Relaxed structures: TaWCo6

Biaxial strain was applied to TaWCo6 in the (001) plane. Positive strain is tensile. Indices refer to the conventional cell of the ordered crystal (Pmm2). The atoms and the rest of the lattice relaxed, so that the only stress is the imposed one.

TaWCo6 (Pmm2), -2% biaxial strain in the (001) plane, spin-polarized, relaxed in PBEsol:
{"group": "Pmm2", "cell": {"a": 3.974, "b": 4.98, "c": 4.52}, "sites": [["Co", "1b", 0, 0.5, 0.9749], ["Co", "1c", 0.5, 0, 0.3556], ["Co", "2g", 0, 0.2495, 0.4982], ["Co", "2h", 0.5, 0.2588, 0.8143], ["Ta", "1a", 0, 0, 0.0042], ["W", "1d", 0.5, 0.5, 0.3121]]}

TaWCo6 (Pmm2), -1% biaxial strain in the (001) plane, spin-polarized, relaxed in PBEsol:
{"group": "Pmm2", "cell": {"a": 4.015, "b": 5.031, "c": 4.478}, "sites": [["Co", "1b", 0, 0.5, 0.9756], ["Co", "1c", 0.5, 0, 0.3542], ["Co", "2g", 0, 0.2503, 0.4965], ["Co", "2h", 0.5, 0.2585, 0.8164], ["Ta", "1a", 0, 0, 0.0017], ["W", "1d", 0.5, 0.5, 0.3145]]}

TaWCo6 (Pmm2), +1% biaxial strain in the (001) plane, spin-polarized, relaxed in PBEsol:
{"group": "Pmm2", "cell": {"a": 4.096, "b": 5.132, "c": 4.402}, "sites": [["Co", "1b", 0, 0.5, 0.9758], ["Co", "1c", 0.5, 0, 0.3526], ["Co", "2g", 0, 0.252, 0.4936], ["Co", "2h", 0.5, 0.2579, 0.8202], ["Ta", "1a", 0, 0, 0.9974], ["W", "1d", 0.5, 0.5, 0.3185]]}

TaWCo6 (Pmm2), +2% biaxial strain in the (001) plane, spin-polarized, relaxed in PBEsol:
{"group": "Pmm2", "cell": {"a": 4.136, "b": 5.183, "c": 4.368}, "sites": [["Co", "1b", 0, 0.5, 0.9757], ["Co", "1c", 0.5, 0, 0.3522], ["Co", "2g", 0, 0.2528, 0.4923], ["Co", "2h", 0.5, 0.2577, 0.8218], ["Ta", "1a", 0, 0, 0.9955], ["W", "1d", 0.5, 0.5, 0.3202]]}

TaWCo6 (Pmm2), +2% biaxial strain in the (001) plane, other dimensions held, spin-polarized, relaxed in PBEsol:
{"group": "Pmm2", "cell": {"a": 4.136, "b": 5.183, "c": 4.439}, "sites": [["Co", "1b", 0, 0.5, 0.9765], ["Co", "1c", 0.5, 0, 0.3526], ["Co", "2g", 0, 0.2523, 0.4933], ["Co", "2h", 0.5, 0.2584, 0.8203], ["Ta", "1a", 0, 0, 0.9972], ["W", "1d", 0.5, 0.5, 0.3186]]}
